Relaxed structures: Hf2Ta4NbC7

The amount of B in Hf2Ta4NbC7 was varied, by putting it in place of one C atom (site 7 of 7) in cells of 28 and 14 atoms. In each cell the atoms and the lattice relaxed.

Hf2Ta4NbC7 (I4mm), relaxed in PBEsol (our DFT code):
{"group": "I4mm", "cell": {"a": 3.171, "c": 31.375}, "sites": [["C", "2a", 0, 0, 0.0727], ["C", "2a", 0, 0, 0.213], ["C", "2a", 0, 0, 0.3581], ["C", "2a", 0, 0, 0.5004], ["C", "2a", 0, 0, 0.6423], ["C", "2a", 0, 0, 0.7863], ["C", "2a", 0, 0, 0.9275], ["Hf", "2a", 0, 0, 0.0001], ["Hf", "2a", 0, 0, 0.2851], ["Nb", "2a", 0, 0, 0.7139], ["Ta", "2a", 0, 0, 0.1434], ["Ta", "2a", 0, 0, 0.4292], ["Ta", "2a", 0, 0, 0.5712], ["Ta", "2a", 0, 0, 0.8569]]}

Hf2Ta4NbC7 (I4mm), relaxed in vdW-DF2 (VASP):
{"group": "I4mm", "cell": {"a": 3.256, "c": 32.202}, "sites": [["C", "2a", 0, 0, 0.0726], ["C", "2a", 0, 0, 0.2131], ["C", "2a", 0, 0, 0.3581], ["C", "2a", 0, 0, 0.5007], ["C", "2a", 0, 0, 0.6421], ["C", "2a", 0, 0, 0.7866], ["C", "2a", 0, 0, 0.9274], ["Hf", "2a", 0, 0, 0.2849], ["Hf", "2a", 0, 0, 0.9998], ["Nb", "2a", 0, 0, 0.7135], ["Ta", "2a", 0, 0, 0.1438], ["Ta", "2a", 0, 0, 0.4292], ["Ta", "2a", 0, 0, 0.5711], ["Ta", "2a", 0, 0, 0.8571]]}

Hf2Ta4NbC7 (I4mm), relaxed in HSE06 (our DFT code):
{"group": "I4mm", "cell": {"a": 3.182, "c": 31.454}, "sites": [["C", "2a", 0, 0, 0.0728], ["C", "2a", 0, 0, 0.2129], ["C", "2a", 0, 0, 0.3582], ["C", "2a", 0, 0, 0.5007], ["C", "2a", 0, 0, 0.6422], ["C", "2a", 0, 0, 0.7864], ["C", "2a", 0, 0, 0.9273], ["Hf", "2a", 0, 0, 0.2848], ["Hf", "2a", 0, 0, 0.9999], ["Nb", "2a", 0, 0, 0.7134], ["Ta", "2a", 0, 0, 0.1437], ["Ta", "2a", 0, 0, 0.4292], ["Ta", "2a", 0, 0, 0.5713], ["Ta", "2a", 0, 0, 0.8571]]}

B substituting for C (site 7 of 7) in Hf2Ta4NbC7 (I4mm), 7.14% B, relaxed in r2SCAN (our DFT code):
28
Lattice="-3.1964 3.1964 0 -3.1963 -3.1963 0 1.5981 1.5981 15.8176" pbc="T T T"
Ta -1.598 1.598 2.239
Ta -1.598 -1.598 2.269
C -3.196 0 2.312
C 0 0 2.312
C -1.598 -1.598 4.502
Ta -3.196 0 4.538
Ta 0 0 4.537
C -1.598 1.598 4.485
Hf -1.598 -1.598 6.81
C -3.196 0 6.751
C 0 0 6.752
Hf -1.598 1.598 6.809
Nb 0 0 9.043
C -1.598 -1.598 9.081
Nb -3.196 0 9.051
C -1.598 1.598 9.08
Ta -1.598 -1.598 11.274
C -3.196 0 11.321
C 0 0 11.302
Ta -1.598 1.598 11.273
C -1.598 -1.598 13.499
Ta 0 0 13.536
C -1.598 1.598 13.499
Ta -3.196 0 13.559
Hf -1.598 -1.598 15.813
C -3.196 0 15.812
B 0 0 15.81
Hf -1.598 1.598 15.813

B substituting for C (site 7 of 7) in Hf2Ta4NbC7 (I4mm), 7.14% B, relaxed in PBEsol (our DFT code):
28
Lattice="-3.1775 3.1775 0 -3.1773 -3.1773 0 1.5887 1.5887 15.7219" pbc="T T T"
Ta -1.589 1.589 2.226
Ta -1.589 -1.589 2.267
C -3.177 0 2.293
C 0 0 2.293
C -1.589 -1.589 4.478
Ta -3.177 0 4.512
Ta 0 0 4.509
C -1.589 1.589 4.462
C -3.177 0 6.719
C 0 0 6.72
Hf -1.589 -1.589 6.765
Hf -1.589 1.589 6.765
C -1.589 -1.589 9.022
Nb -3.177 0 8.991
Nb 0 0 8.987
C -1.589 1.589 9.021
Ta -1.589 -1.589 11.21
C -3.177 0 11.245
C 0 0 11.229
Ta -1.589 1.589 11.208
C -1.589 -1.589 13.421
Ta 0 0 13.442
C -1.589 1.589 13.421
Ta -3.177 0 13.477
Hf -1.589 -1.589 15.717
C -3.177 0 15.717
B 0 0 15.716
Hf -1.589 1.589 15.717

B substituting for C (site 7 of 7) in Hf2Ta4NbC7 (I4mm), 7.14% B, relaxed in vdW-DF2 (VASP):
28
Lattice="-3.2616 3.2616 0 -3.2615 -3.2615 0 1.6308 1.6308 16.1392" pbc="T T T"
Ta -1.631 -1.631 2.301
Ta -1.631 1.631 2.281
C -3.262 0 2.358
C 0 0 2.358
C -1.631 -1.631 4.596
Ta -3.262 0 4.634
Ta 0 0 4.633
C -1.631 1.631 4.58
C -3.262 0 6.886
C 0 0 6.887
Hf -1.631 -1.631 6.954
Hf -1.631 1.631 6.953
Nb -3.262 0 9.237
Nb 0 0 9.226
C -1.631 -1.631 9.263
C -1.631 1.631 9.262
Ta -1.631 -1.631 11.495
C 0 0 11.531
Ta -1.631 1.631 11.494
C -3.262 0 11.551
C -1.631 -1.631 13.775
Ta -3.262 0 13.837
Ta 0 0 13.826
C -1.631 1.631 13.775
Hf -1.631 -1.631 16.135
C -3.262 0 16.132
B 0 0 16.131
Hf -1.631 1.631 16.136

B substituting for C (site 7 of 7) in Hf2Ta4NbC7 (I4mm), 7.14% B, relaxed in HSE06 (our DFT code):
28
Lattice="-3.1878 3.1878 0 -3.1878 -3.1878 0 1.5939 1.5939 15.7746" pbc="T T T"
Ta -1.594 1.594 2.235
Ta -1.594 -1.594 2.266
C -3.188 0 2.309
C 0 0 2.309
C -1.594 -1.594 4.491
Ta -3.188 0 4.53
Ta 0 0 4.528
C -1.594 1.594 4.473
C -3.188 0 6.735
C 0 0 6.737
Hf -1.594 -1.594 6.796
Hf -1.594 1.594 6.796
Nb -3.188 0 9.028
Nb 0 0 9.02
C -1.594 -1.594 9.057
C -1.594 1.594 9.056
Ta -1.594 -1.594 11.238
Ta -1.594 1.594 11.235
C -3.188 0 11.286
C 0 0 11.265
C -1.594 -1.594 13.459
Ta -3.188 0 13.518
Ta 0 0 13.493
C -1.594 1.594 13.459
Hf -1.594 -1.594 15.77
C -3.188 0 15.767
B 0 0 15.766
Hf -1.594 1.594 15.77

B substituting for C (site 7 of 7) in Hf2Ta4NbC7 (I4mm), 14.3% B, relaxed in r2SCAN (our DFT code):
14
Lattice="0 -3.2009 0 -3.2009 0 0 1.6004 -1.6004 -15.8652" pbc="T T T"
Ta 0 -3.201 -13.593
C -1.6 -1.6 -13.529
C 0 -3.201 -11.347
Ta -1.6 -1.6 -11.31
C -1.6 -1.6 -9.091
Hf 0 -3.201 -9.034
C 0 -3.201 -6.757
Nb -1.6 -1.6 -6.803
Ta 0 -3.201 -4.557
C -1.6 -1.6 -4.535
C 0 -3.201 -2.343
Ta -1.6 -1.6 -2.285
B -1.6 -1.6 -0.006
Hf 0 0 -0.002

B substituting for C (site 7 of 7) in Hf2Ta4NbC7 (I4mm), 14.3% B, relaxed in PBEsol (our DFT code):
14
Lattice="0 -3.1819 0 -3.1819 0 0 1.591 -1.591 -15.7689" pbc="T T T"
Ta 0 -3.182 -13.499
C -1.591 -1.591 -13.455
C 0 -3.182 -11.275
Ta -1.591 -1.591 -11.241
Hf 0 -3.182 -8.981
C -1.591 -1.591 -9.029
Nb -1.591 -1.591 -6.763
C 0 -3.182 -6.72
Ta 0 -3.182 -4.528
C -1.591 -1.591 -4.511
C 0 -3.182 -2.321
Ta -1.591 -1.591 -2.283
B -1.591 -1.591 -0.005
Hf 0 0 -0.003

B substituting for C (site 7 of 7) in Hf2Ta4NbC7 (I4mm), 14.3% B, relaxed in vdW-DF2 (VASP):
14
Lattice="0 -3.2666 0 -3.2666 0 0 1.6333 -1.6333 -16.1842" pbc="T T T"
Ta 0 -3.267 -13.88
C -1.633 -1.633 -13.804
C 0 -3.267 -11.572
Ta -1.633 -1.633 -11.537
C -1.633 -1.633 -9.276
Hf 0 -3.267 -9.212
C 0 -3.267 -6.895
Nb -1.633 -1.633 -6.941
Ta 0 -3.267 -4.653
C -1.633 -1.633 -4.626
C 0 -3.267 -2.388
Ta -1.633 -1.633 -2.315
B -1.633 -1.633 -0.006
Hf 0 0 -0.002

B substituting for C (site 7 of 7) in Hf2Ta4NbC7 (I4mm), 14.3% B, relaxed in HSE06 (our DFT code):
14
Lattice="0 -3.1929 0 -3.1929 0 0 1.5964 -1.5964 -15.8208" pbc="T T T"
Ta 0 -3.193 -13.552
C -1.596 -1.596 -13.489
C 0 -3.193 -11.314
Ta -1.596 -1.596 -11.276
C -1.596 -1.596 -9.061
Hf 0 -3.193 -9.004
Nb -1.596 -1.596 -6.782
C 0 -3.193 -6.737
Ta 0 -3.193 -4.548
C -1.596 -1.596 -4.528
C 0 -3.193 -2.34
Ta -1.596 -1.596 -2.284
B -1.596 -1.596 -0.007
Hf 0 0 -0.003
